Orthorhombic TmNiSn from first principles

The starting structure is Materials Project mp-1102179.

VASP relaxed the atoms and the lattice in PBE, with PBE PAW potentials (Ni_pv, Sn_d, Tm_3), a 520 eV cutoff, Gaussian smearing of 0.1 eV and 4×6×4 k-points along the computed cell's own vectors. The spins are collinear and spin–orbit coupling is left out, so no moment has an orbital part. An atom's moment is the part within a sphere round it, so the atoms' moments needn't add up to the cell's.

Computing times, on virtual CPUs of a shared Intel Xeon server
Method | k-points | Work | Runs | Total CPU time
PBE (VASP) | 4×6×4 | 1 cell of 12 atoms, relaxed | 6 | 7.7 h
A total includes any relaxation, mostly from another method's geometry, and further runs for band edges, spin states, other properties or references, whose cells and meshes can differ.

The 4f electrons of Tm are frozen in the core, as in Tm³⁺, so no computed moment includes theirs. By Hund's rules the free ion has 7 μB, from spin and orbit together, and a crystal's field can lower that. The PBE formation energy is against the pure elements, each relaxed by the same method, and has no fitted corrections. In a test on known compounds, such values lay typically 0.05 eV per atom from measured enthalpies, and over 0.18 in one case of ten. It doesn't show whether the crystal is stable against other compounds.

The crystal is orthorhombic, Pnma (No. 62), with a = 7.029 Å, b = 4.425 Å, c = 7.648 Å. These and the sites are of the conventional cell, and the computed one has 12 atoms.

Element | Site | Position | Spin moment in PBE, without the 4f electrons of Tm (μB)
Ni | 4c | 0.2068, 1/4, 0.5874 | 0.00
Sn | 4c | 0.1864, 3/4, 0.4147 | 0.00
Tm | 4c | 0.4866, 1/4, 0.3009 | 0.00

Property | Method and value
Net spin moment of the 12-atom cell, without the 4f electrons of Tm | PBE gives 0.00 μB
Formation energy | PBE gives −0.665 eV/atom
Volume | PBE gives 19.82 Å³ per atom

In PBE the state given has no atom with a moment of 0.1 μB or more, and no gap or one of under 0.1 eV. Its spins started with sizes of 1.5 μB on Ni. The crystal was first relaxed from a start with parallel spins, and two other patterns of signs were then tried at that geometry. Both ended with much the same moments as the first. An order that wasn't tried may lie lower. The relaxation kept the symmetry of the atoms and their starting spins. Any distortions of under 0.02 Å were then averaged out.